MgGa2P2 (R-3m)

MgGa2P2 was derived from MgAl2As2 (R-3m; itself made from MgIn2N2 by substitution) by replacing Al by Ga, then replacing As by P.

Method
PBE: plane-wave DFT (our DFT code), gave the structure
MACE-MPA-0: machine-learned potential, relaxed for itself
LDA: plane-wave DFT (VASP), relaxed for itself

Computing times, on virtual CPUs of a shared Intel Xeon (Granite Rapids) server
Method | k-points | One run
PBE (our DFT code) | 10×10×10 | 53 s on 1 CPU
LDA (VASP) | 10×10×10 | not given
r2SCAN (VASP) | 10×10×10 | not given
MACE-MPA-0 | n/a | under 1 s on 1 CPU
One run is the wall time to compute the 5-atom cell from scratch, at fixed geometry with those k-points, plus any analysis of its bands, orbitals and charges, which differs between methods.

The density of states is a broadened average over interpolated bands, and can be 20% or more from the value at the Fermi level itself. The formation energy's elemental references include orthorhombic P.

Properties
Property | PBE | MACE-MPA-0 | LDA
Formation energy (eV/atom) | −0.397 | −0.391 | −0.399
Volume per atom (Å³) | 19.77 | 19.79 | 18.60
Bulk modulus (GPa) | 67 | 71 | n/a
Density of states at E_F (states/eV per atom) | 0.08 | n/a | 0.07
Shear modulus (GPa) | 41 | 35 | n/a
Highest phonon at Γ (cm⁻¹) | 309 | 286 | n/a

It has no band gap in PBE, and the states at the Fermi level are mainly P p and Ga s.

Stability
At 0 K, PBE finds no imaginary vibration at the zone centre.

Structure
data_MgGa2P2
_symmetry_space_group_name_H-M 'R-3m'
_symmetry_Int_Tables_number 166
_cell_length_a 3.779
_cell_length_b 3.779
_cell_length_c 23.979
_cell_angle_alpha 90
_cell_angle_beta 90
_cell_angle_gamma 120
loop_
_atom_site_label
_atom_site_fract_x
_atom_site_fract_y
_atom_site_fract_z
Mg1 0 0 0
Ga1 0 0 0.4482
P1 0 0 0.2631